Relaxed structures: SnGe5N8

In SnGe5N8, every Ge atom was replaced by Ti, Zr or Hf. Each began in the structure of SnGe5N8, and the atoms and the lattice relaxed within its symmetry.

SnTi5N8 (R-3m), held on the lattice of SnGe5N8, relaxed in PBE (VASP):
{"group": "R-3m", "cell": {"a": 5.969, "c": 14.752}, "sites": [["N", "6c", 0, 0, 0.2559], ["N", "18h", 0.0101, 0.505, 0.2564], ["Sn", "3b", 0, 0, 0.5], ["Ti", "6c", 0, 0, 0.1251], ["Ti", "9e", 0, 0.5, 0]]}
